SbTeO (I4/mmm)

This crystal was modelled from BiSeO (I4/mmm) by replacing Bi by Sb, then replacing Se by Te.

How was it computed?
We optimised the atoms and lattice with plane-wave r2SCAN in our DFT code, keeping the symmetry. For comparison we relaxed it with PBEsol (our DFT code), the machine-learned potential SevenNet-l3i5 and LAK (VASP).

Computing times, on virtual CPUs of a shared AMD EPYC server
Method | k-points | One run
r2SCAN (our DFT code) | 10×10×10 | 75 s on 1 CPU
r2SCAN (VASP) | 10×10×10 | not given
PBEsol (our DFT code) | 10×10×10 | 32 s on 1 CPU
MS0 (VASP) | 10×10×10 | not given
LAK (VASP) | 10×10×10 | not given
HSE06 (our DFT code) | 10×10×10 | 61 s on 16 CPUs
SevenNet-l3i5 | n/a | under 1 s on 1 CPU
One run is the wall time to compute the 6-atom cell from scratch, at fixed geometry with those k-points, plus any analysis of its bands, orbitals and charges, which differs between methods.

A machine-learned potential finds that this structure, once disturbed, distorts and gains at least 106 meV per atom. The density of states is a broadened average over interpolated bands, and can be 20% or more from the value at the Fermi level itself.

What does the calculation predict?
Formation energy (eV/atom): r2SCAN gives −0.538, PBEsol gives −0.587, SevenNet-l3i5 gives −0.605, LAK gives −0.537
Volume per atom (Å³): r2SCAN gives 22.18, PBEsol gives 21.69, SevenNet-l3i5 gives 22.14, LAK gives 23.24
Density of states at E_F (states/eV per atom): r2SCAN gives 0.15, PBEsol gives 0.20, LAK gives 0.15
Highest phonon at Γ (cm⁻¹): PBEsol gives 335, SevenNet-l3i5 gives 339

It has no band gap in r2SCAN, and the states at the Fermi level are mainly Te p. It has none in HSE06 either. In VASP, r2SCAN gives a formation energy of −0.585 eV/atom.

What is known of its stability?
At 0 K, PBEsol finds it unstable, with imaginary vibration at the zone centre (down to 78i cm⁻¹).

Where are the atoms?
The crystal is tetragonal (I4/mmm). Its primitive cell in POSCAR format:
SbTeO
1.0
0 -3.9702 0
-3.9702 0 0
1.9851 -1.9851 -8.444
O Te Sb
2 2 2
Direct
0.75 0.75 0.5
0.25 0.25 0.5
0.4189 0.5811 0.1622
0.5811 0.4189 0.8378
0.1796 0.8204 0.6408
0.8204 0.1796 0.3592